Relaxed structures: Zr4AuSnC2

In Zr4AuSnC2, every Au atom was replaced by Cu, Zn or Ag. Each began in the structure of Zr4AuSnC2, and the atoms and the lattice relaxed within its symmetry.

Zr4AuSnC2 (P-6m2), relaxed in BEEF-vdW (VASP):
{"group": "P-6m2", "cell": {"a": 3.358, "c": 14.55}, "sites": [["Au", "1e", "2/3", "1/3", 0], ["C", "2h", "1/3", "2/3", 0.2451], ["Sn", "1b", 0, 0, 0.5], ["Zr", "2g", 0, 0, 0.1576], ["Zr", "2i", "2/3", "1/3", 0.3315]]}

Zr4AuSnC2 (P-6m2), relaxed in r2SCAN+D3(BJ)+SOC (our DFT code):
{"group": "P-6m2", "cell": {"a": 3.343, "c": 14.285}, "sites": [["Au", "1e", "2/3", "1/3", 0], ["C", "2h", "1/3", "2/3", 0.2439], ["Sn", "1b", 0, 0, 0.5], ["Zr", "2g", 0, 0, 0.154], ["Zr", "2i", "2/3", "1/3", 0.3315]]}

Zr4CuSnC2 (P-6m2), relaxed in PBEsol (our DFT code):
{"group": "P-6m2", "cell": {"a": 3.312, "c": 13.951}, "sites": [["C", "2h", "1/3", "2/3", 0.2375], ["Cu", "1e", "2/3", "1/3", 0], ["Sn", "1b", 0, 0, 0.5], ["Zr", "2g", 0, 0, 0.1451], ["Zr", "2i", "2/3", "1/3", 0.3268]]}

Zr4CuSnC2 (P-6m2), relaxed in r2SCAN+D3(BJ)+SOC (our DFT code):
{"group": "P-6m2", "cell": {"a": 3.337, "c": 13.908}, "sites": [["C", "2h", "1/3", "2/3", 0.2374], ["Cu", "1e", "2/3", "1/3", 0], ["Sn", "1b", 0, 0, 0.5], ["Zr", "2g", 0, 0, 0.1436], ["Zr", "2i", "2/3", "1/3", 0.3268]]}

Zr4ZnSnC2 (P-6m2), relaxed in r2SCAN+D3(BJ)+SOC (our DFT code):
{"group": "P-6m2", "cell": {"a": 3.334, "c": 14.398}, "sites": [["C", "2h", "1/3", "2/3", 0.2447], ["Sn", "1b", 0, 0, 0.5], ["Zn", "1e", "2/3", "1/3", 0], ["Zr", "2g", 0, 0, 0.1572], ["Zr", "2i", "2/3", "1/3", 0.3318]]}

Zr4AgSnC2 (P-6m2), relaxed in PBEsol (our DFT code):
{"group": "P-6m2", "cell": {"a": 3.303, "c": 14.576}, "sites": [["Ag", "1e", "2/3", "1/3", 0], ["C", "2h", "1/3", "2/3", 0.2477], ["Sn", "1b", 0, 0, 0.5], ["Zr", "2g", 0, 0, 0.1613], ["Zr", "2i", "2/3", "1/3", 0.3336]]}

Zr4AgSnC2 (P-6m2), relaxed in BEEF-vdW (VASP):
{"group": "P-6m2", "cell": {"a": 3.344, "c": 14.858}, "sites": [["Ag", "1e", "2/3", "1/3", 0], ["C", "2h", "1/3", "2/3", 0.2493], ["Sn", "1b", 0, 0, 0.5], ["Zr", "2g", 0, 0, 0.1646], ["Zr", "2i", "2/3", "1/3", 0.3342]]}

Zr4AgSnC2 (P-6m2), relaxed in r2SCAN+D3(BJ)+SOC (our DFT code):
{"group": "P-6m2", "cell": {"a": 3.324, "c": 14.606}, "sites": [["Ag", "1e", "2/3", "1/3", 0], ["C", "2h", "1/3", "2/3", 0.2482], ["Sn", "1b", 0, 0, 0.5], ["Zr", "2g", 0, 0, 0.1615], ["Zr", "2i", "2/3", "1/3", 0.3342]]}
